Relaxed structures: InMoO4F

In InMoO4F, one O atom in 16 (site 3 of 3) was replaced by P or As. All runs used one cell of 28 atoms, in which the atoms and the lattice relaxed.

P substituting for O (site 3 of 3) in InMoO4F (C2/m), 1 in 16, spin-polarized, relaxed in HSE06:
28
Lattice="-0.076 -7.1408 -0.1118 0.2223 3.6934 7.7571 -9.2469 -0.096 0.255" pbc="T T T"
F -1.176 0.095 0.49
F -5.882 -3.475 0.569
P -3.707 -1.006 0.982
In -3.998 -3.397 1.661
O -8.677 -5.066 1.8
In -8.607 -0.064 1.803
O -8.879 -2.187 1.917
O -4.473 -5.399 2.124
O -1.914 -3.732 2.202
Mo -0.184 -3.603 2.352
O -6.565 -0.181 2.363
Mo -4.88 0.141 2.656
O -0.027 0.132 3.584
O -4.691 -3.242 3.735
O -9.031 -3.712 4.319
O -4.386 -0.239 4.285
Mo -4.306 -3.531 5.41
O -2.554 -3.504 5.54
Mo -8.89 -0.026 5.552
O -7.15 -0.029 5.724
O -0.312 -1.399 5.961
O -4.883 2.041 5.982
In -0.512 -3.531 6.071
O -0.33 1.464 6.111
O -5.047 -2.228 6.324
In -5.114 -0.078 6.33
F -7.937 -3.633 7.403
F -3.296 -0.219 7.356

P substituting for O (site 3 of 3) in InMoO4F (C2/m), 1 in 16, spin-polarized, relaxed in PBEsol:
28
Lattice="-0.0606 -7.1489 -0.1389 0.287 3.7251 7.6422 -9.154 -0.0783 0.1629" pbc="T T T"
F -1.225 0.017 0.532
F -5.837 -3.52 0.551
P -3.688 -0.952 0.793
O -8.585 -5.016 1.551
In -3.923 -3.318 1.565
In -8.492 0.004 1.683
O -8.608 -2.121 1.793
O -4.193 -5.359 2.053
O -1.839 -3.563 2.146
Mo -0.094 -3.556 2.276
O -6.45 -0.009 2.256
Mo -4.732 0.195 2.546
O -0.047 0.188 3.527
O -4.691 -3.206 3.607
O -8.822 -3.747 4.155
O -4.251 -0.296 4.169
Mo -4.254 -3.544 5.276
O -2.484 -3.532 5.334
Mo -8.803 -0.015 5.411
O -7.051 -0.06 5.572
O -4.86 2.016 5.841
O -0.345 -1.424 5.877
In -0.473 -3.559 5.959
O -0.317 1.451 6.119
O -4.972 -2.245 6.244
In -5.015 -0.104 6.187
F -7.774 -3.567 7.142
F -3.159 -0.185 7.162

P substituting for O (site 3 of 3) in InMoO4F (C2/m), 1 in 16, spin-polarized, relaxed in r2SCAN:
28
Lattice="-0.2188 -7.11 -0.0897 0.4495 3.6576 7.6187 -8.9616 -0.2813 0.0601" pbc="T T T"
F -1.347 -6.8 0.414
F -5.806 -3.456 0.526
P -3.37 -1.199 0.854
O -8.247 -5.248 1.499
In -3.9 -3.558 1.567
In -8.256 -0.279 1.554
O -8.704 -2.372 1.655
O -4.471 -5.544 2.002
O -1.854 -3.954 2.2
O -6.269 -0.535 2.222
Mo -0.125 -3.666 2.296
Mo -4.595 -0.086 2.511
O -0.039 0.24 3.488
O -4.703 -3.299 3.573
O -8.619 -3.944 4.067
O -4.046 -0.419 4.154
Mo -4.229 -3.55 5.25
O -2.473 -3.36 5.327
Mo -8.579 -0.111 5.267
O -6.829 0.004 5.422
O -4.513 1.94 5.84
O -0.178 -1.356 5.867
In -0.466 -3.462 5.973
O -0.379 1.507 6.077
O -5.021 -2.302 6.22
In -4.844 -0.159 6.152
F -7.567 -3.934 7.036
F -3.022 -0.48 7.143

P substituting for O (site 3 of 3) in InMoO4F (C2/m), 1 in 16, spin-polarized, relaxed in r2SCAN+rVV10:
28
Lattice="-0.3058 -7.0407 -0.103 0.606 3.6384 7.5436 -8.6648 -0.3934 -0.0839" pbc="T T T"
F -1.385 -6.622 0.377
F -5.704 -3.402 0.481
P -3.14 -1.275 0.776
O -7.885 -5.335 1.245
In -7.929 -0.422 1.359
In -3.798 -3.602 1.506
O -8.489 -2.482 1.469
O -4.438 -5.569 1.927
O -1.796 -4.06 2.205
Mo -0.079 -3.694 2.244
O -6.015 -0.742 2.162
Mo -4.366 -0.2 2.45
O -0.052 0.314 3.404
O -4.654 -3.281 3.474
O -8.212 -4.086 3.855
O -3.755 -0.511 4.079
Mo -8.241 -0.145 5.026
Mo -4.111 -3.495 5.137
O -2.37 -3.208 5.161
O -6.498 0.079 5.155
O -0.016 -1.316 5.764
O -4.181 1.902 5.761
In -0.399 -3.393 5.873
In -4.594 -0.172 6.044
O -0.388 1.525 6.024
O -4.922 -2.291 6.148
F -6.898 2.93 6.866
F -2.787 -0.587 7.025

As substituting for O (site 3 of 3) in InMoO4F (C2/m), 1 in 16, spin-polarized, relaxed in HSE06:
28
Lattice="-0.0924 -7.1339 -0.1087 0.176 3.6898 7.8245 -9.2596 -0.1169 0.3184" pbc="T T T"
F -1.161 0.147 0.452
F -5.914 -3.461 0.577
As -3.638 -0.977 1.006
In -4.048 -3.418 1.722
O -8.704 -5.097 1.906
In -8.644 -0.107 1.88
O -9.004 -2.22 1.996
O -4.628 -5.392 2.197
O -1.96 -3.823 2.266
Mo -0.234 -3.63 2.39
O -6.617 -0.271 2.464
Mo -4.948 0.131 2.755
O -0.057 0.129 3.603
O -4.734 -3.245 3.808
O -9.072 -3.726 4.416
O -4.419 -0.228 4.377
Mo -4.337 -3.521 5.481
O -2.583 -3.472 5.605
Mo -8.919 -0.032 5.632
O -7.178 -0.01 5.788
O -0.303 -1.389 5.994
In -0.53 -3.513 6.109
O -0.358 1.474 6.128
O -4.875 2.042 6.074
O -5.092 -2.226 6.393
In -5.149 -0.075 6.422
F -3.359 -0.263 7.485
F -7.999 -3.679 7.555

As substituting for O (site 3 of 3) in InMoO4F (C2/m), 1 in 16, spin-polarized, relaxed in PBEsol:
28
Lattice="-0.1318 -7.13 -0.1157 0.2805 3.6954 7.7193 -9.1146 -0.1698 0.2123" pbc="T T T"
F -5.87 -3.47 0.545
F -1.192 0.174 0.486
As -3.529 -1.009 0.836
In -3.978 -3.423 1.642
O -8.502 -5.134 1.692
O -8.829 -2.246 1.847
In -8.468 -0.141 1.75
O -4.496 -5.424 2.117
O -1.912 -3.831 2.25
Mo -0.174 -3.629 2.34
O -6.457 -0.333 2.368
Mo -4.768 0.07 2.648
O -0.081 0.202 3.543
O -4.746 -3.243 3.686
O -8.817 -3.811 4.263
O -4.215 -0.33 4.275
Mo -4.284 -3.536 5.357
O -2.518 -3.433 5.426
Mo -8.768 -0.047 5.473
O -7.014 -0.013 5.611
O -0.281 -1.378 5.928
In -0.494 -3.496 6.022
O -4.738 1.99 5.951
O -0.365 1.493 6.125
O -5.051 -2.268 6.324
In -4.999 -0.122 6.286
F -7.787 -3.73 7.313
F -3.189 -0.343 7.321

As substituting for O (site 3 of 3) in InMoO4F (C2/m), 1 in 16, spin-polarized, relaxed in r2SCAN:
28
Lattice="-0.2329 -7.1008 -0.0881 0.4005 3.6528 7.6813 -8.9499 -0.3008 0.1272" pbc="T T T"
F -1.342 -6.741 0.378
F -5.827 -3.459 0.539
As -3.307 -1.187 0.869
O -8.253 -5.272 1.609
In -3.941 -3.584 1.63
In -8.271 -0.315 1.635
O -8.785 -2.399 1.74
O -4.58 -5.546 2.082
O -1.885 -4.015 2.263
Mo -0.164 -3.681 2.333
O -6.298 -0.606 2.322
Mo -4.638 -0.102 2.609
O -0.077 0.239 3.501
O -4.742 -3.31 3.643
O -8.627 -3.947 4.168
O -4.064 -0.423 4.246
Mo -4.257 -3.543 5.319
Mo -8.591 -0.11 5.345
O -2.503 -3.326 5.39
O -6.842 0.031 5.483
O -0.174 -1.338 5.895
O -4.498 1.933 5.928
In -0.483 -3.438 6.006
O -0.413 1.522 6.086
In -4.869 -0.161 6.241
O -5.069 -2.305 6.282
F -3.08 -0.53 7.27
F -7.372 3.129 7.275

As substituting for O (site 3 of 3) in InMoO4F (C2/m), 1 in 16, spin-polarized, relaxed in r2SCAN+rVV10:
28
Lattice="-0.3091 -7.0391 -0.0892 0.5543 3.6233 7.5927 -8.6571 -0.4002 -0.0177" pbc="T T T"
F -1.37 -6.585 0.358
F -5.724 -3.415 0.505
As -3.089 -1.268 0.781
O -7.891 -5.359 1.367
In -7.944 -0.451 1.437
O -8.542 -2.506 1.541
In -3.834 -3.628 1.574
O -4.51 -5.578 2.013
O -6.041 -0.791 2.25
O -1.815 -4.102 2.264
Mo -0.106 -3.708 2.28
Mo -4.404 -0.21 2.539
O -0.083 0.288 3.417
O -4.688 -3.307 3.548
O -8.219 -4.07 3.955
O -3.779 -0.518 4.163
Mo -8.259 -0.146 5.105
Mo -4.139 -3.501 5.21
O -2.4 -3.19 5.23
O -6.518 0.094 5.222
O -0.027 -1.302 5.806
O -4.184 1.892 5.842
In -0.411 -3.377 5.905
O -0.419 1.54 6.019
In -4.622 -0.18 6.126
O -4.971 -2.301 6.207
F -6.93 2.899 6.995
F -2.846 -0.641 7.14
